BaPbZr2O6 (Amm2)

This crystal was derived from CaPbZr2O6 (Amm2; itself made from CaPbTi2O6 by substitution) by replacing Ca by Ba.

Structure relaxed by PBEsol in the program Quantum ESPRESSO. Also run on that structure: the hybrid HSEsol (VASP). Relaxed separately: the machine-learned potential MACE-MPA-0+D3(BJ).

Computing times, on virtual CPUs of a shared server
Method | k-points | One run
PBEsol (Quantum ESPRESSO) | 6×4×4 | 2 min on 2 CPUs
TPSS (VASP) | 6×4×4 | not given
HSEsol (VASP) | 3×2×2 | not given
MACE-MPA-0+D3(BJ) | n/a | under 1 s on 1 CPU
One run is the wall time to compute the 10-atom cell from scratch, at fixed geometry with those k-points, plus any analysis of its bands, orbitals and charges, which differs between methods.

Spin-orbit coupling is left out of the properties listed below, though the crystal holds Pb.

The crystal is orthorhombic (Amm2). Its primitive cell in extended XYZ format, in Å:
10
Lattice="4.1583 0 0 0 4.1786 4.1862 0 -4.1786 4.1862" pbc="T T T"
O 2.079 -2.274 4.299
O 2.079 2.274 4.299
O 0 1.904 2.287
O 0 -1.904 2.287
O 2.079 0 2.438
O 2.079 0 6.374
Ba 0 0 0.022
Zr 2.079 -2.048 6.301
Zr 2.079 2.048 6.301
Pb 0 0 3.839

Zr has 6 O at 2.01 to 2.19 Å; Pb has 4 O at 2.46 to 2.51 Å.

At 0 K, MACE-MPA-0+D3(BJ) finds no imaginary vibration in a supercell of 80 atoms.

Band gap (eV): PBEsol gives 3.28, HSEsol gives 4.56
Formation energy (eV/atom): PBEsol gives −2.975, MACE-MPA-0+D3(BJ) gives −3.061
Volume per atom (Å³): PBEsol gives 14.55, MACE-MPA-0+D3(BJ) gives 15.04
Bulk modulus (GPa): MACE-MPA-0+D3(BJ) gives 140
Harmonic-mean hole mass (m_e): PBEsol gives 0.83

In PBEsol the valence edge is mainly O p and Pb s; the conduction edge is mainly Zr d.

A sample of this composition has been made, with a cell that fits Pm-3m (Pokharel et al., 2018).